Relaxed structures: Zr3As4

A uniaxial stress strained Zr3As4 along [001]. Positive strain is tensile. The atoms and the rest of the lattice relaxed, so that the only stress is the imposed one.

Zr3As4 (I-43d), -0.8% uniaxial strain along [001], relaxed in r2SCAN (VASP):
{"group": "I-42d", "cell": {"a": 8.185, "c": 8.103}, "sites": [["As", "16e", 0.0785, 0.6707, 0.4541], ["Zr", "4b", 0, 0, 0.5], ["Zr", "8d", 0.1255, 0.75, 0.125]]}

Zr3As4 (I-43d), -1.6% uniaxial strain along [001], relaxed in r2SCAN (VASP):
{"group": "I-42d", "cell": {"a": 8.203, "c": 8.037}, "sites": [["As", "16e", 0.078, 0.6703, 0.4543], ["Zr", "4b", 0, 0, 0.5], ["Zr", "8d", 0.1262, 0.75, 0.125]]}

Zr3As4 (I-43d), -1.6% uniaxial strain along [001], relaxed in PBEsol (VASP):
{"group": "I-42d", "cell": {"a": 8.116, "c": 7.952}, "sites": [["As", "16e", 0.079, 0.6691, 0.4552], ["Zr", "4b", 0, 0, 0.5], ["Zr", "8d", 0.1263, 0.75, 0.125]]}

Zr3As4 (I-43d), -2.4% uniaxial strain along [001], relaxed in r2SCAN (VASP):
{"group": "I-42d", "cell": {"a": 8.223, "c": 7.972}, "sites": [["As", "16e", 0.0774, 0.6699, 0.4544], ["Zr", "4b", 0, 0, 0.5], ["Zr", "8d", 0.1272, 0.75, 0.125]]}

Zr3As4 (I-43d), -2.4% uniaxial strain along [001], relaxed in PBEsol (VASP):
{"group": "I-42d", "cell": {"a": 8.135, "c": 7.888}, "sites": [["As", "16e", 0.0785, 0.6686, 0.4553], ["Zr", "4b", 0, 0, 0.5], ["Zr", "8d", 0.1274, 0.75, 0.125]]}

Zr3As4 (I-43d), -2.4% uniaxial strain along [001], other dimensions held, relaxed in r2SCAN (VASP):
{"group": "I-42d", "cell": {"a": 8.168, "c": 7.972}, "sites": [["As", "16e", 0.0779, 0.67, 0.4545], ["Zr", "4b", 0, 0, 0.5], ["Zr", "8d", 0.1264, 0.75, 0.125]]}

Zr3As4 (I-43d), -2.4% uniaxial strain along [001], other dimensions held, relaxed in PBEsol (VASP):
{"group": "I-42d", "cell": {"a": 8.082, "c": 7.888}, "sites": [["As", "16e", 0.0789, 0.6689, 0.4554], ["Zr", "4b", 0, 0, 0.5], ["Zr", "8d", 0.1265, 0.75, 0.125]]}
